Relaxed structures: Hf2Zr2TiO10

In Hf2Zr2TiO10, every Zr atom was replaced by Ge or Mo. Each began in the structure of Hf2Zr2TiO10, and the atoms and the lattice relaxed within its symmetry.

Hf2Ge2TiO10 (R3m), unstable to distortion according to a learned potential, relaxed in PBEsol (VASP):
{"group": "R3m", "cell": {"a": 3.432, "c": 42.869}, "sites": [["Ge", "3a", 0, 0, 0.6006], ["Ge", "3a", 0, 0, 0.7979], ["Hf", "3a", 0, 0, 0.0013], ["Hf", "3a", 0, 0, 0.199], ["O", "3a", 0, 0, 0.053], ["O", "3a", 0, 0, 0.1464], ["O", "3a", 0, 0, 0.2509], ["O", "3a", 0, 0, 0.3524], ["O", "3a", 0, 0, 0.4493], ["O", "3a", 0, 0, 0.5504], ["O", "3a", 0, 0, 0.6489], ["O", "3a", 0, 0, 0.7518], ["O", "3a", 0, 0, 0.8465], ["O", "3a", 0, 0, 0.949], ["Ti", "3a", 0, 0, 0.4026]]}

Hf2Mo2TiO10 (R3m), spin-polarized, unstable to distortion according to a learned potential, relaxed in PBEsol (VASP):
{"group": "R3m", "cell": {"a": 3.483, "c": 42.711}, "sites": [["Hf", "3a", 0, 0, 0.0016], ["Hf", "3a", 0, 0, 0.1995], ["Mo", "3a", 0, 0, 0.6005], ["Mo", "3a", 0, 0, 0.7978], ["O", "3a", 0, 0, 0.0524], ["O", "3a", 0, 0, 0.1475], ["O", "3a", 0, 0, 0.2507], ["O", "3a", 0, 0, 0.3523], ["O", "3a", 0, 0, 0.4484], ["O", "3a", 0, 0, 0.5505], ["O", "3a", 0, 0, 0.6502], ["O", "3a", 0, 0, 0.7497], ["O", "3a", 0, 0, 0.8483], ["O", "3a", 0, 0, 0.95], ["Ti", "3a", 0, 0, 0.4008]]}

Hf2Ge2TiO10 (R3m), held on the lattice of Hf2Zr2TiO10, relaxed in r2SCAN (VASP):
{"group": "R3m", "cell": {"a": 3.558, "c": 43.116}, "sites": [["Ge", "3a", 0, 0, 0.2013], ["Ge", "3a", 0, 0, 0.3964], ["Hf", "3a", 0, 0, 0.8023], ["Hf", "3a", 0, 0, 0.9971], ["O", "3a", 0, 0, 0.0504], ["O", "3a", 0, 0, 0.1561], ["O", "3a", 0, 0, 0.2465], ["O", "3a", 0, 0, 0.3508], ["O", "3a", 0, 0, 0.4541], ["O", "3a", 0, 0, 0.5509], ["O", "3a", 0, 0, 0.6487], ["O", "3a", 0, 0, 0.7492], ["O", "3a", 0, 0, 0.8552], ["O", "3a", 0, 0, 0.9462], ["Ti", "3a", 0, 0, 0.5948]]}

Hf2Ge2TiO10 (R3m), held on the lattice of Hf2Zr2TiO10, relaxed in PBEsol (VASP):
{"group": "R3m", "cell": {"a": 3.546, "c": 42.92}, "sites": [["Ge", "3a", 0, 0, 0.2016], ["Ge", "3a", 0, 0, 0.3976], ["Hf", "3a", 0, 0, 0.8016], ["Hf", "3a", 0, 0, 0.9975], ["O", "3a", 0, 0, 0.0507], ["O", "3a", 0, 0, 0.155], ["O", "3a", 0, 0, 0.2472], ["O", "3a", 0, 0, 0.3508], ["O", "3a", 0, 0, 0.4525], ["O", "3a", 0, 0, 0.5511], ["O", "3a", 0, 0, 0.6484], ["O", "3a", 0, 0, 0.7493], ["O", "3a", 0, 0, 0.8547], ["O", "3a", 0, 0, 0.9463], ["Ti", "3a", 0, 0, 0.5957]]}
